Relaxed structures: MgZrTe2

Hydrostatic pressure was applied to MgZrTe2. The atoms and the lattice relaxed at each pressure.

MgZrTe2 (P63/mmc), relaxed in HSE06 (VASP):
{"group": "P6_3/mmc", "cell": {"a": 4.039, "c": 14.106}, "sites": [["Mg", "2a", 0, 0, 0], ["Te", "4f", "1/3", "2/3", 0.1229], ["Zr", "2b", 0, 0, 0.25]]}

MgZrTe2 (P63/mmc), relaxed in PBEsol (GPAW):
{"group": "P6_3/mmc", "cell": {"a": 4.017, "c": 14.032}, "sites": [["Mg", "2a", 0, 0, 0], ["Te", "4f", "1/3", "2/3", 0.1237], ["Zr", "2b", 0, 0, 0.25]]}

MgZrTe2 (P63/mmc), relaxed in TM (VASP):
{"group": "P6_3/mmc", "cell": {"a": 4.016, "c": 14.1}, "sites": [["Mg", "2a", 0, 0, 0], ["Te", "4f", "1/3", "2/3", 0.1223], ["Zr", "2b", 0, 0, 0.25]]}

MgZrTe2 (P63/mmc), relaxed in MS2 (GPAW):
{"group": "P6_3/mmc", "cell": {"a": 4.03, "c": 14.083}, "sites": [["Mg", "2a", 0, 0, 0], ["Te", "4f", "1/3", "2/3", 0.1231], ["Zr", "2b", 0, 0, 0.25]]}

MgZrTe2 (P63/mmc), at 0.5 GPa, relaxed in HSE06 (VASP):
{"group": "P6_3/mmc", "cell": {"a": 4.028, "c": 14.085}, "sites": [["Mg", "2a", 0, 0, 0], ["Te", "4f", "1/3", "2/3", 0.1228], ["Zr", "2b", 0, 0, 0.25]]}

MgZrTe2 (P63/mmc), at 0.5 GPa, relaxed in PBEsol (GPAW):
{"group": "P6_3/mmc", "cell": {"a": 4.006, "c": 14.012}, "sites": [["Mg", "2a", 0, 0, 0], ["Te", "4f", "1/3", "2/3", 0.1235], ["Zr", "2b", 0, 0, 0.25]]}

MgZrTe2 (P63/mmc), at 0.5 GPa, relaxed in r2SCAN (VASP):
{"group": "P6_3/mmc", "cell": {"a": 4.053, "c": 14.14}, "sites": [["Mg", "2a", 0, 0, 0], ["Te", "4f", "1/3", "2/3", 0.1223], ["Zr", "2b", 0, 0, 0.25]]}

MgZrTe2 (P63/mmc), at 0.5 GPa, relaxed in TM (VASP):
{"group": "P6_3/mmc", "cell": {"a": 4.005, "c": 14.079}, "sites": [["Mg", "2a", 0, 0, 0], ["Te", "4f", "1/3", "2/3", 0.1222], ["Zr", "2b", 0, 0, 0.25]]}

MgZrTe2 (P63/mmc), at 0.5 GPa, relaxed in MS2 (GPAW):
{"group": "P6_3/mmc", "cell": {"a": 4.019, "c": 14.061}, "sites": [["Mg", "2a", 0, 0, 0], ["Te", "4f", "1/3", "2/3", 0.123], ["Zr", "2b", 0, 0, 0.25]]}

MgZrTe2 (P63/mmc), at 1 GPa, relaxed in HSE06 (VASP):
{"group": "P6_3/mmc", "cell": {"a": 4.017, "c": 14.064}, "sites": [["Mg", "2a", 0, 0, 0], ["Te", "4f", "1/3", "2/3", 0.1226], ["Zr", "2b", 0, 0, 0.25]]}

MgZrTe2 (P63/mmc), at 1 GPa, relaxed in PBEsol (GPAW):
{"group": "P6_3/mmc", "cell": {"a": 3.995, "c": 13.992}, "sites": [["Mg", "2a", 0, 0, 0], ["Te", "4f", "1/3", "2/3", 0.1234], ["Zr", "2b", 0, 0, 0.25]]}

MgZrTe2 (P63/mmc), at 1 GPa, relaxed in r2SCAN (VASP):
{"group": "P6_3/mmc", "cell": {"a": 4.042, "c": 14.116}, "sites": [["Mg", "2a", 0, 0, 0], ["Te", "4f", "1/3", "2/3", 0.1221], ["Zr", "2b", 0, 0, 0.25]]}

MgZrTe2 (P63/mmc), at 1 GPa, relaxed in TM (VASP):
{"group": "P6_3/mmc", "cell": {"a": 3.994, "c": 14.059}, "sites": [["Mg", "2a", 0, 0, 0], ["Te", "4f", "1/3", "2/3", 0.122], ["Zr", "2b", 0, 0, 0.25]]}

MgZrTe2 (P63/mmc), at 1 GPa, relaxed in MS2 (GPAW):
{"group": "P6_3/mmc", "cell": {"a": 4.008, "c": 14.041}, "sites": [["Mg", "2a", 0, 0, 0], ["Te", "4f", "1/3", "2/3", 0.1228], ["Zr", "2b", 0, 0, 0.25]]}

MgZrTe2 (P63/mmc), at 2 GPa, relaxed in HSE06 (VASP):
{"group": "P6_3/mmc", "cell": {"a": 3.996, "c": 14.025}, "sites": [["Mg", "2a", 0, 0, 0], ["Te", "4f", "1/3", "2/3", 0.1224], ["Zr", "2b", 0, 0, 0.25]]}

MgZrTe2 (P63/mmc), at 2 GPa, relaxed in PBEsol (GPAW):
{"group": "P6_3/mmc", "cell": {"a": 3.974, "c": 13.958}, "sites": [["Mg", "2a", 0, 0, 0], ["Te", "4f", "1/3", "2/3", 0.1231], ["Zr", "2b", 0, 0, 0.25]]}

MgZrTe2 (P63/mmc), at 2 GPa, relaxed in r2SCAN (VASP):
{"group": "P6_3/mmc", "cell": {"a": 4.021, "c": 14.075}, "sites": [["Mg", "2a", 0, 0, 0], ["Te", "4f", "1/3", "2/3", 0.1218], ["Zr", "2b", 0, 0, 0.25]]}

MgZrTe2 (P63/mmc), at 2 GPa, relaxed in TM (VASP):
{"group": "P6_3/mmc", "cell": {"a": 3.973, "c": 14.023}, "sites": [["Mg", "2a", 0, 0, 0], ["Te", "4f", "1/3", "2/3", 0.1218], ["Zr", "2b", 0, 0, 0.25]]}

MgZrTe2 (P63/mmc), at 2 GPa, relaxed in MS2 (GPAW):
{"group": "P6_3/mmc", "cell": {"a": 3.987, "c": 14.003}, "sites": [["Mg", "2a", 0, 0, 0], ["Te", "4f", "1/3", "2/3", 0.1226], ["Zr", "2b", 0, 0, 0.25]]}
